Computed properties of Fe5Co3PtNi (P4mm)

The starting structure is that of CoFe (Pm-3m), with 1/5 of the Co replaced by Ni and 1/5 of the Co replaced by Pt in one ordered arrangement.

Method
Structure relaxed by PBEsol in the program VASP. Relaxed separately: the machine-learned potential MACE-MPA-0 and MS2 (VASP).

Computing times, on virtual CPUs of a shared Intel Xeon server
Method | k-points | One run
PBEsol (VASP) | 11×11×2 | 2.9 min on 6 CPUs
MS2 (VASP) | 11×11×2 | 5.5 min on 16 CPUs
MACE-MPA-0 | n/a | under 1 s on 1 CPU
One run is the wall time to compute the 10-atom cell from scratch, at fixed geometry with those k-points, plus any analysis of its bands, orbitals and charges, which differs between methods.

The spins were started parallel, and another order may lie lower. The k-mesh alone can make changes of about 3% in the density of states, so its trend here is hardly resolved.

Structure
data_Fe5Co3PtNi
_symmetry_space_group_name_H-M 'P4mm'
_symmetry_Int_Tables_number 99
_cell_length_a 2.687
_cell_length_b 2.687
_cell_length_c 15.851
_cell_angle_alpha 90
_cell_angle_beta 90
_cell_angle_gamma 90
loop_
_atom_site_label
_atom_site_fract_x
_atom_site_fract_y
_atom_site_fract_z
Fe1 0 0 0.0048
Fe2 0 0 0.1924
Fe3 0 0 0.3814
Fe4 0 0 0.6162
Fe5 0 0 0.8053
Co1 0.5 0.5 0.1005
Co2 0.5 0.5 0.2832
Co3 0.5 0.5 0.7128
Ni1 0.5 0.5 0.9045
Pt1 0.5 0.5 0.4988

Stability
At 0 K, MACE-MPA-0 finds a vibration that is very soft or unstable.

Properties
Property | Method and value
Formation energy (eV/atom) | PBEsol gives −0.019, MACE-MPA-0 gives −0.034
Spin moment per atom (μB) | PBEsol gives 1.95, MS2 gives 2.11
Volume per atom (Å³) | PBEsol gives 11.45, MACE-MPA-0 gives 12.20, MS2 gives 11.66
Bulk modulus (GPa) | MACE-MPA-0 gives 193

It has no band gap in PBEsol, and the states at the Fermi level are mainly Fe d and Co d. PBEsol in the program Quantum ESPRESSO has no result, as it failed a test of convergence. The force field EAM has no result, as it relaxes the parent to another structure.